Relaxed structures: PbBr2

In a sheet of PbBr2, every Br atom was replaced by F, Cl or I. Each began in the structure of PbBr2, and the atoms and the in-plane lattice relaxed within its symmetry.

A sheet of PbBr2, relaxed in PBE (Quantum ESPRESSO):
3
Lattice="-3.8811 -2.2407 0 3.8811 -2.2407 0 0 0 16.3883" pbc="T T F"
Br -0.647 -1.12 6.527
Pb 1.941 -1.12 8.194
Br 0.647 -3.361 9.861

A sheet of PbBr2, relaxed in r2SCAN (VASP):
3
Lattice="-3.8244 -2.208 0 3.8244 -2.208 0 0 0 16.3883" pbc="T T F"
Br -0.637 -1.104 6.529
Pb 1.912 -1.104 8.194
Br 0.637 -3.312 9.859

A sheet of PbF2, unstable to distortion according to a learned potential, relaxed in PBE (Quantum ESPRESSO):
3
Lattice="-3.4483 -1.9909 0 3.4483 -1.9909 0 0 0 15.7069" pbc="T T F"
F -0.575 -0.995 6.86
Pb 1.724 -0.995 7.853
F 0.575 -2.986 8.847

A sheet of PbF2, unstable to distortion according to a learned potential, relaxed in PBEsol (GPAW):
3
Lattice="-3.3849 -1.9543 0 3.3849 -1.9543 0 0 0 15.7069" pbc="T T F"
F -0.564 -0.977 6.859
Pb 1.692 -0.977 7.853
F 0.564 -2.931 8.848

A sheet of PbI2, relaxed in PBE (Quantum ESPRESSO):
3
Lattice="-4.0397 -2.3323 0 4.0397 -2.3323 0 0 0 16.6789" pbc="T T F"
I -0.673 -1.166 6.477
Pb 2.02 -1.166 8.339
I 0.673 -3.498 10.201

A sheet of PbCl2, held on the lattice of PbBr2, relaxed in PBE (Quantum ESPRESSO):
3
Lattice="-3.8813 -2.2409 0 3.8813 -2.2409 0 0 0 16.3883" pbc="T T F"
Cl -0.647 -1.12 6.765
Pb 1.941 -1.12 8.194
Cl 0.647 -3.361 9.623
